Relaxed structures: Ta2Mo2S7Te

The amount of As in Ta2Mo2S7Te was varied, by putting it in place of one S atom (site 1 of 7) in cells of 24 and 12 atoms. In each cell the atoms and the lattice relaxed.

Ta2Mo2S7Te (Cm), relaxed in r2SCAN+rVV10 (VASP):
{"group": "Cm", "cell": {"a": 26.011, "b": 3.249, "c": 5.736, "beta": 102.06}, "sites": [["Mo", "2a", 0.1316, 0, 0.459], ["Mo", "2a", 0.3712, 0.5, 0.5353], ["S", "2a", 0.072, 0.5, 0.2416], ["S", "2a", 0.1913, 0, 0.8532], ["S", "2a", 0.1932, 0.5, 0.3634], ["S", "2a", 0.3102, 0.5, 0.1506], ["S", "2a", 0.3112, 0, 0.6439], ["S", "2a", 0.4308, 0, 0.7586], ["S", "2a", 0.4321, 0.5, 0.2649], ["Ta", "2a", 0.134, 0.5, 0.9769], ["Ta", "2a", 0.371, 0, 0.0402], ["Te", "2a", 0.0515, 0, 0.7124]]}

Ta2Mo2S7Te (Cm), relaxed in LDA (SIESTA):
{"group": "Cm", "cell": {"a": 25.063, "b": 3.194, "c": 5.629, "beta": 102.46}, "sites": [["Mo", "2a", 0.132, 0, 0.46], ["Mo", "2a", 0.371, 0.5, 0.5353], ["S", "2a", 0.0696, 0.5, 0.2379], ["S", "2a", 0.1945, 0, 0.8574], ["S", "2a", 0.1963, 0.5, 0.3662], ["S", "2a", 0.3074, 0.5, 0.1471], ["S", "2a", 0.3082, 0, 0.6408], ["S", "2a", 0.4331, 0, 0.7625], ["S", "2a", 0.4344, 0.5, 0.2677], ["Ta", "2a", 0.1344, 0.5, 0.9767], ["Ta", "2a", 0.3708, 0, 0.0395], ["Te", "2a", 0.0481, 0, 0.7088]]}

As substituting for S (site 1 of 7) in Ta2Mo2S7Te (Cm), 7.14% As, relaxed in PBE+D3(BJ) (VASP):
24
Lattice="0.0007 6.4574 -0.0002 1.0818 -3.2284 -5.5666 -12.5992 -1.6157 0.1391" pbc="T T T"
Ta -2.317 -1.637 -5.327
Ta -2.317 1.64 -5.327
As -4.192 -3.227 -4.68
S -3.949 0.001 -4.631
S -10.087 -3.231 -4.138
S -10.088 -0.002 -4.14
Te -0.448 0.001 -3.912
Te -0.433 3.23 -3.935
S -7.078 3.226 -3.553
S -7.075 -0.002 -3.542
Mo -8.765 -1.613 -2.925
Mo -8.765 1.609 -2.925
Mo -2.807 0.001 -2.454
Mo -2.796 3.229 -2.496
S -4.506 -1.628 -1.919
S -4.505 1.63 -1.919
S -10.661 -1.621 -1.404
S -10.662 1.617 -1.403
S -1.471 1.619 -1.281
S -1.471 4.84 -1.281
S -7.593 1.609 -0.805
S -7.593 4.844 -0.805
Ta -9.318 -0.002 -0.17
Ta -9.304 3.226 -0.16

As substituting for S (site 1 of 7) in Ta2Mo2S7Te (Cm), 7.14% As, relaxed in LDA (SIESTA):
24
Lattice="0.0016 6.4099 0.0002 1.0834 -3.2048 -5.5157 -12.5124 -1.6057 0.1594" pbc="T T T"
Ta -2.306 -1.622 -5.279
Ta -2.305 1.625 -5.279
As -4.17 -3.204 -4.647
S -3.926 0.001 -4.594
S -10.002 -3.209 -4.092
S -10.002 -0.003 -4.095
Te -0.429 0 -3.865
Te -0.417 3.205 -3.887
S -6.999 -0.004 -3.494
S -7.006 3.201 -3.504
Mo -8.687 -1.602 -2.883
Mo -8.686 1.595 -2.882
Mo -2.788 3.205 -2.464
Mo -2.8 0.001 -2.428
S -4.496 -1.614 -1.895
S -4.495 1.617 -1.895
S -10.571 -1.611 -1.375
S -10.571 1.604 -1.374
S -1.473 1.607 -1.253
S -1.472 4.803 -1.253
S -7.529 1.594 -0.772
S -7.528 4.807 -0.772
Ta -9.245 -0.004 -0.152
Ta -9.227 3.201 -0.14

As substituting for S (site 1 of 7) in Ta2Mo2S7Te (Cm), 14.3% As, relaxed in PBE+D3(BJ) (VASP):
12
Lattice="0 3.155 0 -1.1202 0 5.5637 12.8892 -1.5775 -0.167" pbc="T T T"
Ta 9.51 0 0.064
As 7.445 1.577 0.744
S 1.445 1.577 1.265
Te 11.384 1.577 1.515
S 4.477 1.577 1.881
Mo 2.772 0 2.504
Mo 8.986 1.577 2.886
S 7.26 0 3.488
S 0.854 0 4.008
S 10.309 0 4.136
S 3.956 0 4.624
Ta 2.216 1.577 5.266

As substituting for S (site 1 of 7) in Ta2Mo2S7Te (Cm), 14.3% As, relaxed in r2SCAN+rVV10 (VASP):
12
Lattice="0 3.1862 0 -1.1482 0 5.684 13.2066 -1.5931 -0.1714" pbc="T T T"
Ta 9.76 0 -0.046
As 7.768 1.593 0.78
S 1.539 1.593 1.327
Te 11.552 1.593 1.505
S 4.528 1.593 1.935
Mo 2.84 0 2.584
Mo 9.179 1.593 2.99
S 7.453 0 3.543
S 0.936 0 4.132
S 10.533 0 4.181
S 3.991 0 4.742
Ta 2.272 1.593 5.403

As substituting for S (site 1 of 7) in Ta2Mo2S7Te (Cm), 14.3% As, relaxed in LDA (SIESTA):
12
Lattice="0 3.139 0 -1.111 0 5.5209 12.777 -1.5695 -0.1668" pbc="T T T"
Ta 9.408 0 0.064
As 7.368 1.569 0.737
S 1.444 1.569 1.243
Te 11.287 1.569 1.51
S 4.462 1.569 1.852
Mo 2.767 0 2.476
Mo 8.886 1.569 2.875
S 7.169 0 3.474
S 0.864 0 3.971
S 10.201 0 4.118
S 3.934 0 4.587
Ta 2.208 1.569 5.218
